Relaxed structures: MgRh2

Films of MgRh2 with (10-10) faces were cut to different thicknesses. Each has the bulk's composition, and bare surfaces. The in-plane lattice was held at the bulk's, and all atoms relaxed.

MgRh2 (P63/mmc), relaxed in PBEsol:
{"group": "P6_3/mmc", "cell": {"a": 5.086, "c": 8.315}, "sites": [["Mg", "4f", "1/3", "2/3", 0.0687], ["Rh", "2a", 0, 0, 0], ["Rh", "6h", 0.1712, 0.3425, 0.75]]}

MgRh2 (P63/mmc), relaxed in r2SCAN+rVV10:
{"group": "P6_3/mmc", "cell": {"a": 5.086, "c": 8.335}, "sites": [["Mg", "4f", "1/3", "2/3", 0.0691], ["Rh", "2a", 0, 0, 0], ["Rh", "6h", 0.1714, 0.3428, 0.75]]}

The (10-10) surface of MgRh2 (P63/mmc), 4.4 Å film, relaxed in r2SCAN:
12
Lattice="5.1003 0 0 0 8.3609 0 0 0 16.0163" pbc="T T F"
Rh 2.55 2.09 6.497
Mg 0 0.535 6.676
Mg 0 3.645 6.676
Rh 1.197 6.271 7.362
Rh 3.903 6.271 7.362
Rh 2.55 0 8.008
Rh 2.55 4.18 8.008
Rh 1.197 2.09 8.655
Rh 3.903 2.09 8.655
Mg 0 4.716 9.34
Mg 0 7.826 9.34
Rh 2.55 6.271 9.519

The (10-10) surface of MgRh2 (P63/mmc), 4.4 Å film, relaxed in PBEsol:
12
Lattice="5.0855 0 0 0 8.315 0 0 0 16.0163" pbc="T T F"
Rh 2.543 2.079 6.504
Mg 0 0.521 6.67
Mg 0 3.636 6.67
Rh 1.195 6.236 7.366
Rh 3.891 6.236 7.366
Rh 2.543 0 8.008
Rh 2.543 4.157 8.008
Rh 1.195 2.079 8.65
Rh 3.891 2.079 8.65
Mg 0 4.679 9.347
Mg 0 7.794 9.347
Rh 2.543 6.236 9.513

The (10-10) surface of MgRh2 (P63/mmc), 4.4 Å film, relaxed in r2SCAN+rVV10:
12
Lattice="5.0863 0 0 0 8.3349 0 0 0 16.0163" pbc="T T F"
Rh 2.543 2.084 6.499
Mg 0 0.531 6.672
Mg 0 3.637 6.672
Rh 1.194 6.251 7.361
Rh 3.892 6.251 7.361
Rh 2.543 0 8.008
Rh 2.543 4.167 8.008
Rh 1.194 2.084 8.655
Rh 3.892 2.084 8.655
Mg 0 4.698 9.345
Mg 0 7.804 9.345
Rh 2.543 6.251 9.517

The (10-10) surface of MgRh2 (P63/mmc), 8.8 Å film, relaxed in r2SCAN:
24
Lattice="5.1003 0 0 0 8.3609 0 0 0 20.4204" pbc="T T F"
Rh 2.55 2.09 6.463
Mg 0 0.518 6.801
Mg 0 3.663 6.801
Rh 1.216 6.271 7.299
Rh 3.884 6.271 7.299
Rh 2.55 0.015 8.008
Rh 2.55 4.165 8.008
Rh 1.26 2.09 8.772
Rh 3.84 2.09 8.772
Mg 0 4.788 9.525
Rh 2.55 6.271 9.514
Mg 0 7.753 9.525
Mg 2.55 0.608 10.895
Rh 0 2.09 10.906
Mg 2.55 3.573 10.895
Rh 1.29 6.271 11.648
Rh 3.81 6.271 11.648
Rh 0 4.196 12.413
Rh 0 8.346 12.413
Rh 1.334 2.09 13.121
Rh 3.766 2.09 13.121
Mg 2.55 4.698 13.619
Mg 2.55 7.843 13.619
Rh 0 6.271 13.957

The (10-10) surface of MgRh2 (P63/mmc), 8.8 Å film, relaxed in PBEsol:
24
Lattice="5.0855 0 0 0 8.315 0 0 0 20.4204" pbc="T T F"
Rh 2.543 2.079 6.481
Mg 0 0.508 6.799
Mg 0 3.65 6.799
Rh 1.215 6.236 7.307
Rh 3.871 6.236 7.307
Rh 2.543 0.013 8.018
Rh 2.543 4.145 8.018
Rh 1.257 2.079 8.773
Rh 3.828 2.079 8.773
Mg 0 4.755 9.527
Rh 2.543 6.236 9.517
Mg 0 7.718 9.527
Mg 2.543 0.597 10.893
Rh 0 2.079 10.903
Mg 2.543 3.56 10.893
Rh 1.286 6.236 11.648
Rh 3.8 6.236 11.648
Rh 0 4.17 12.402
Rh 0 8.302 12.402
Rh 1.328 2.079 13.113
Rh 3.757 2.079 13.113
Mg 2.543 4.665 13.621
Mg 2.543 7.807 13.621
Rh 0 6.236 13.939

The (10-10) surface of MgRh2 (P63/mmc), 8.8 Å film, relaxed in r2SCAN+rVV10:
24
Lattice="5.0863 0 0 0 8.3349 0 0 0 20.4204" pbc="T T F"
Rh 2.543 2.084 6.472
Mg 0 0.516 6.797
Mg 0 3.652 6.797
Rh 1.213 6.251 7.301
Rh 3.873 6.251 7.301
Rh 2.543 0.015 8.018
Rh 2.543 4.153 8.018
Rh 1.256 2.084 8.777
Rh 3.83 2.084 8.777
Mg 0 4.771 9.523
Rh 2.543 6.251 9.514
Mg 0 7.731 9.523
Mg 2.543 0.603 10.898
Rh 0 2.084 10.906
Mg 2.543 3.564 10.898
Rh 1.287 6.251 11.643
Rh 3.799 6.251 11.643
Rh 0 4.182 12.403
Rh 0 8.32 12.403
Rh 1.33 2.084 13.12
Rh 3.757 2.084 13.12
Mg 2.543 4.683 13.623
Mg 2.543 7.819 13.623
Rh 0 6.251 13.949

The (10-10) surface of MgRh2 (P63/mmc), 13.2 Å film, relaxed in r2SCAN:
36
Lattice="5.1003 0 0 0 8.3609 0 0 0 24.8245" pbc="T T F"
Rh 2.55 2.09 6.469
Mg 0 0.506 6.804
Mg 0 3.674 6.804
Rh 1.215 6.271 7.312
Rh 3.885 6.271 7.312
Rh 2.55 0.012 8.022
Rh 2.55 4.168 8.022
Rh 1.256 2.09 8.756
Rh 3.844 2.09 8.756
Mg 0 4.793 9.525
Rh 2.55 6.271 9.493
Mg 0 7.749 9.525
Mg 2.55 0.567 10.949
Rh 0 2.09 10.88
Mg 2.55 3.613 10.949
Rh 1.306 6.271 11.647
Rh 3.794 6.271 11.647
Rh 0 0 12.412
Rh 0 4.18 12.412
Rh 1.306 2.09 13.178
Rh 3.794 2.09 13.178
Mg 2.55 4.748 13.876
Rh 0 6.271 13.944
Mg 2.55 7.794 13.876
Mg 0 0.612 15.3
Rh 2.55 2.09 15.332
Mg 0 3.568 15.3
Rh 1.256 6.271 16.069
Rh 3.844 6.271 16.069
Rh 2.55 4.193 16.802
Rh 2.55 8.349 16.802
Rh 1.215 2.09 17.513
Rh 3.885 2.09 17.513
Mg 0 4.687 18.021
Mg 0 7.855 18.021
Rh 2.55 6.271 18.356

The (10-10) surface of MgRh2 (P63/mmc), 13.2 Å film, relaxed in PBEsol:
36
Lattice="5.0855 0 0 0 8.315 0 0 0 24.8245" pbc="T T F"
Rh 2.543 2.079 6.49
Mg 0 0.495 6.803
Mg 0 3.662 6.803
Rh 1.215 6.236 7.32
Rh 3.871 6.236 7.32
Rh 2.543 0.01 8.041
Rh 2.543 4.147 8.041
Rh 1.252 2.079 8.761
Rh 3.833 2.079 8.761
Mg 0 4.758 9.533
Rh 2.543 6.236 9.503
Mg 0 7.714 9.533
Rh 0 2.079 10.885
Mg 2.543 0.563 10.953
Mg 2.543 3.594 10.953
Rh 1.301 6.236 11.652
Rh 3.785 6.236 11.652
Rh 0 0 12.412
Rh 0 4.157 12.412
Rh 1.301 2.079 13.173
Rh 3.785 2.079 13.173
Mg 2.543 4.721 13.871
Rh 0 6.236 13.939
Mg 2.543 7.752 13.871
Mg 0 0.601 15.291
Rh 2.543 2.079 15.322
Mg 0 3.557 15.291
Rh 1.252 6.236 16.064
Rh 3.833 6.236 16.064
Rh 2.543 4.168 16.783
Rh 2.543 8.305 16.783
Rh 1.215 2.079 17.504
Rh 3.871 2.079 17.504
Mg 0 4.653 18.021
Mg 0 7.82 18.021
Rh 2.543 6.236 18.334

The (10-10) surface of MgRh2 (P63/mmc), 13.2 Å film, relaxed in r2SCAN+rVV10:
36
Lattice="5.0863 0 0 0 8.3349 0 0 0 24.8245" pbc="T T F"
Rh 2.543 2.084 6.481
Mg 0 0.504 6.805
Mg 0 3.664 6.805
Rh 1.213 6.251 7.32
Rh 3.874 6.251 7.32
Rh 2.543 0.012 8.037
Rh 2.543 4.155 8.037
Rh 1.252 2.084 8.766
Rh 3.834 2.084 8.766
Mg 0 4.775 9.53
Rh 2.543 6.251 9.5
Mg 0 7.727 9.53
Rh 0 2.084 10.885
Mg 2.543 0.565 10.953
Mg 2.543 3.602 10.953
Rh 1.302 6.251 11.649
Rh 3.784 6.251 11.649
Rh 0 0 12.412
Rh 0 4.167 12.412
Rh 1.302 2.084 13.176
Rh 3.784 2.084 13.176
Mg 2.543 4.733 13.871
Rh 0 6.251 13.939
Mg 2.543 7.769 13.871
Mg 0 0.608 15.295
Rh 2.543 2.084 15.324
Mg 0 3.56 15.295
Rh 1.252 6.251 16.059
Rh 3.834 6.251 16.059
Rh 2.543 4.18 16.787
Rh 2.543 8.323 16.787
Rh 1.213 2.084 17.505
Rh 3.874 2.084 17.505
Mg 0 4.671 18.02
Mg 0 7.831 18.02
Rh 2.543 6.251 18.343
